Magnetic moments of Ca2NiSi2O7 (P-421m)

The starting structure is that of Sr2CoGe2O7 (P-421m), with Co replaced by Ni, Sr replaced by Ca, and Ge replaced by Si.

VASP relaxed the atoms and the lattice in PBE+U, with PBE PAW potentials (O, Si, Ca_pv, Ni_pv), a 520 eV cutoff, Gaussian smearing of 0.05 eV, U = 6.2 eV on Ni d and 3×3×5 k-points along the computed cell's own vectors. r2SCAN was run once at that geometry, with no U, from the same starting spins. The spins are collinear and spin–orbit coupling is left out, so no moment has an orbital part. An atom's moment is the part within a sphere round it, so the atoms' moments needn't add up to the cell's. In a test, such moments on V to Ni lay typically 0.2 to 0.4 μB from measured ordered moments. In a test, a search of spin orders like the one below ended with antiparallel spins for three in four known antiferromagnets, and with parallel ones for seven in eight ferromagnets.

Computing times, on virtual CPUs of a shared server
Method | k-points | Work | Runs | Total CPU time
PBE+U (VASP) | 3×3×5 | 1 cell of 24 atoms, relaxed | 3 | 38 min
r2SCAN (VASP) | 3×3×5 | 1 cell of 24 atoms, fixed geometry | 1 | 34 min
A total includes any relaxation, mostly from another method's geometry, and further runs for band edges, spin states, other properties or references, whose cells and meshes can differ.

The PBE+U formation energy is against the pure elements, each relaxed by the same method but with no U on Ni. It includes the fitted corrections of Wang et al. (2021) that the Materials Project uses: −0.687 eV for each O and −2.541 eV for each Ni. In a test on known compounds, such values lay typically 0.05 eV per atom from measured enthalpies, and over 0.18 in one case of ten. It doesn't show whether the crystal is stable against other compounds.

The crystal is tetragonal (P-421m). Its 24-atom cell in fractional coordinates:
a, b, c = 7.902, 7.902, 5.027 Å; α, β, γ = 90°, 90°, 90°
O 0.5 0 0.6817
O 0 0.5 0.3183
O 0.141 0.359 0.7591
O 0.641 0.141 0.2409
O 0.859 0.641 0.7591
O 0.359 0.859 0.2409
O 0.5839 0.3147 0.7164
O 0.0839 0.1853 0.2836
O 0.4161 0.6853 0.7164
O 0.9161 0.8147 0.2836
O 0.6853 0.5839 0.2836
O 0.1853 0.9161 0.7164
O 0.3147 0.4161 0.2836
O 0.8147 0.0839 0.7164
Si 0.1406 0.3594 0.4383
Si 0.6406 0.1406 0.5617
Si 0.8594 0.6406 0.4383
Si 0.3594 0.8594 0.5617
Ca 0.6688 0.8312 0.0048
Ca 0.1688 0.6688 0.9952
Ca 0.3312 0.1688 0.0048
Ca 0.8312 0.3312 0.9952
Ni 0 0 0.5
Ni 0.5 0.5 0.5

Spin moments in μB, in the same order of atoms:
PBE+U: 0.00 0.00 0.00 0.00 0.00 0.00 0.06 0.06 0.06 0.06 0.06 0.06 0.06 0.06 0.00 0.00 0.00 0.00 0.00 0.00 0.00 0.00 1.71 1.71
r2SCAN: 0.00 0.00 0.00 0.00 0.00 0.00 0.07 0.07 0.07 0.07 0.07 0.07 0.07 0.07 0.00 0.00 0.00 0.00 0.00 0.00 0.00 0.00 1.64 1.64

Net spin moment of the 24-atom cell: PBE+U gives 4.00 μB, r2SCAN gives 4.01 μB
Formation energy: PBE+U gives −2.933 eV/atom
Volume: PBE+U gives 13.08 Å³ per atom

In PBE+U the state given has parallel spins, and a gap at the computed k-points. Its spins started with sizes of 3 μB on Ni. The crystal was first relaxed from a start with parallel spins, and one other pattern of signs was then tried at that geometry. The first state is the one given. The other had antiparallel spins that cancel, and lay 97 meV per atom of Ni above it. An order that wasn't tried may lie lower. The relaxation kept the symmetry of the atoms and their starting spins. Any distortions of under 0.02 Å were then averaged out.